Relaxed structures: SbGaSe2Te

A uniaxial stress strained SbGaSe2Te along [100]. Positive strain is tensile. Indices refer to the conventional cell of the ordered crystal (Pm). The atoms and the rest of the lattice relaxed, so that the only stress is the imposed one.

SbGaSe2Te (Pm), unstable to distortion according to a learned potential, relaxed in PBE+D3(BJ) (VASP):
{"group": "Pm", "cell": {"a": 6.909, "b": 3.914, "c": 9.636, "beta": 103.21}, "sites": [["Ga", "1b", 0.1064, 0.5, 0.8247], ["Ga", "1b", 0.8954, 0.5, 0.1914], ["Sb", "1a", 0.4004, 0, 0.2097], ["Sb", "1a", 0.6123, 0, 0.8224], ["Se", "1a", 0.003, 0, 0.0114], ["Se", "1a", 0.2115, 0, 0.6847], ["Se", "1b", 0.5044, 0.5, 0.0113], ["Se", "1b", 0.7466, 0.5, 0.6627], ["Te", "1a", 0.8048, 0, 0.3661], ["Te", "1b", 0.2734, 0.5, 0.3902]]}

SbGaSe2Te (Pm), +1.5% uniaxial strain along [100], relaxed in PBE+D3(BJ) (VASP):
{"group": "Pm", "cell": {"a": 7.013, "b": 3.9, "c": 9.603, "beta": 103.68}, "sites": [["Ga", "1b", 0.0919, 0.5, 0.819], ["Ga", "1b", 0.8909, 0.5, 0.1896], ["Sb", "1a", 0.4047, 0, 0.2124], ["Sb", "1a", 0.6132, 0, 0.8244], ["Se", "1a", 0.0061, 0, 0.0099], ["Se", "1a", 0.2129, 0, 0.688], ["Se", "1b", 0.5169, 0.5, 0.0151], ["Se", "1b", 0.7404, 0.5, 0.6587], ["Te", "1a", 0.8084, 0, 0.3677], ["Te", "1b", 0.2728, 0.5, 0.3899]]}

SbGaSe2Te (Pm), +3% uniaxial strain along [100], relaxed in PBE+D3(BJ) (VASP):
{"group": "Pm", "cell": {"a": 7.116, "b": 3.894, "c": 9.571, "beta": 104.24}, "sites": [["Ga", "1b", 0.0803, 0.5, 0.8137], ["Ga", "1b", 0.8903, 0.5, 0.1903], ["Sb", "1a", 0.4079, 0, 0.2136], ["Sb", "1a", 0.6141, 0, 0.8254], ["Se", "1a", 0.0065, 0, 0.0086], ["Se", "1a", 0.2123, 0, 0.6913], ["Se", "1b", 0.528, 0.5, 0.0181], ["Se", "1b", 0.7349, 0.5, 0.6552], ["Te", "1a", 0.8104, 0, 0.3694], ["Te", "1b", 0.2735, 0.5, 0.3892]]}

SbGaSe2Te (Pm), +4.5% uniaxial strain along [100], relaxed in PBE+D3(BJ) (VASP):
{"group": "Pm", "cell": {"a": 7.22, "b": 3.892, "c": 9.527, "beta": 104.89}, "sites": [["Ga", "1b", 0.0731, 0.5, 0.8102], ["Ga", "1b", 0.891, 0.5, 0.1915], ["Sb", "1a", 0.41, 0, 0.2137], ["Sb", "1a", 0.6149, 0, 0.8255], ["Se", "1a", 0.0049, 0, 0.0079], ["Se", "1a", 0.2108, 0, 0.6939], ["Se", "1b", 0.5352, 0.5, 0.0194], ["Se", "1b", 0.732, 0.5, 0.6528], ["Te", "1a", 0.8113, 0, 0.3709], ["Te", "1b", 0.2751, 0.5, 0.3887]]}

SbGaSe2Te (Pm), +4.5% uniaxial strain along [100], other dimensions held, relaxed in PBE+D3(BJ) (VASP):
{"group": "Pm", "cell": {"a": 7.22, "b": 3.913, "c": 9.659, "beta": 103.79}, "sites": [["Ga", "1b", 0.1464, 0.5, 0.7872], ["Ga", "1b", 0.9247, 0.5, 0.2215], ["Sb", "1a", 0.3848, 0, 0.1981], ["Sb", "1a", 0.6301, 0, 0.8332], ["Se", "1a", 0.2149, 0, 0.6539], ["Se", "1a", 0.9642, 0, 0.0423], ["Se", "1b", 0.4437, 0.5, 0.9866], ["Se", "1b", 0.7912, 0.5, 0.6958], ["Te", "1a", 0.7732, 0, 0.3644], ["Te", "1b", 0.2851, 0.5, 0.3917]]}
